Computed properties of YSc3Pt4Bi4 (P-43m)

This crystal was built from YNiBi (F-43m) by replacing Ni by Pt, then replacing 75% of the Y by Sc in an ordered pattern.

PBEsol: plane-wave DFT (our DFT code), gave the structure
PET-OMat-S: machine-learned potential, relaxed for itself
r2SCAN: meta-GGA DFT (our DFT code), relaxed for itself
LDA: plane-wave DFT (VASP), relaxed for itself

Computing times, on virtual CPUs of a shared Intel Xeon (Granite Rapids) server
Method | k-points | One run
PBEsol (our DFT code) | 4×4×4 | 58 s on 1 CPU
LDA (VASP) | 4×4×4 | not given
r2SCAN (our DFT code) | 4×4×4 | 30 s on 1 CPU
PET-OMat-S | n/a | under 1 s on 1 CPU
One run is the wall time to compute the 12-atom cell from scratch, at fixed geometry with those k-points, plus any analysis of its bands, orbitals and charges, which differs between methods.

data_YSc3Pt4Bi4
_symmetry_space_group_name_H-M 'P-43m'
_symmetry_Int_Tables_number 215
_cell_length_a 6.5
_cell_length_b 6.5
_cell_length_c 6.5
_cell_angle_alpha 90
_cell_angle_beta 90
_cell_angle_gamma 90
loop_
_atom_site_label
_atom_site_fract_x
_atom_site_fract_y
_atom_site_fract_z
Pt1 0.2547 0.2547 0.2547
Sc1 0 0.5 0.5
Y1 0 0 0
Bi1 0 0 0.5
Bi2 0.5 0.5 0.5

Property | PBEsol | PET-OMat-S | r2SCAN | LDA
Formation energy (eV/atom) | −0.976 | −0.923 | −1.088 | n/a
Volume per atom (Å³) | 22.89 | 23.84 | 23.36 | 22.41
Bulk modulus (GPa) | 107 | 87 | 106 | n/a
Shear modulus (GPa) | 47 | 45 | 47 | n/a
Debye temperature from elasticity (K) | 240 | 236 | 243 | n/a

It has no band gap in PBEsol.

At 0 K, PBEsol finds no imaginary vibration at the zone centre. Its PBEsol energy of mixing from YPtBi and ScPtBi in the F-43m structure is +7 meV/atom.